Relaxed structures: AlN

In AlN, a fraction x of the Al atoms was replaced by B. Every composition used one cell of 16 atoms with 8 of these sites, and the atoms and the lattice relaxed.

Al7BN8 (P3m1), relaxed in r2SCAN:
{"group": "P3m1", "cell": {"a": 6.098, "c": 4.866}, "sites": [["Al", "1b", "1/3", "2/3", 0.0013], ["Al", "3d", 0.0017, 0.5009, 0.5], ["Al", "3d", 0.3239, 0.162, 0.9961], ["B", "1a", 0, 0, 0.5068], ["N", "1a", 0, 0, 0.8352], ["N", "1b", "1/3", "2/3", 0.3838], ["N", "3d", 0.3011, 0.1505, 0.3887], ["N", "3d", 0.501, 0.0019, 0.8863]]}

Al7BN8 (P3m1), relaxed in PBE:
{"group": "P3m1", "cell": {"a": 6.141, "c": 4.902}, "sites": [["Al", "1c", "2/3", "1/3", 0.0014], ["Al", "3d", 0.1716, 0.3432, 0.9962], ["Al", "3d", 0.3349, 0.1675, 0.4999], ["B", "1b", "1/3", "2/3", 0.5065], ["N", "1b", "1/3", "2/3", 0.8335], ["N", "1c", "2/3", "1/3", 0.384], ["N", "3d", 0.1836, 0.3673, 0.389], ["N", "3d", 0.3312, 0.1656, 0.8864]]}

AlBN2 (Pmc21), relaxed in PBE:
{"group": "Pmc2_1", "cell": {"a": 2.837, "b": 5.037, "c": 4.58}, "sites": [["Al", "2b", 0.5, 0.1784, 0.495], ["B", "2a", 0, 0.3502, 0.0061], ["N", "2a", 0, 0.374, 0.3503], ["N", "2b", 0.5, 0.1907, 0.9087]]}

AlB3N4 (P63mc), relaxed in r2SCAN:
{"group": "P6_3mc", "cell": {"a": 5.43, "c": 4.369}, "sites": [["Al", "2b", "1/3", "2/3", 0.0063], ["B", "6c", 0.1573, 0.3145, 0.4954], ["N", "2b", "1/3", "2/3", 0.5848], ["N", "6c", 0.1509, 0.3019, 0.1343]]}

AlB3N4 (P63mc), relaxed in PBE:
{"group": "P6_3mc", "cell": {"a": 5.456, "c": 4.391}, "sites": [["Al", "2b", "1/3", "2/3", 0.494], ["B", "6c", 0.1572, 0.3145, 0.0045], ["N", "2b", "1/3", "2/3", 0.9164], ["N", "6c", 0.1506, 0.3012, 0.3653]]}
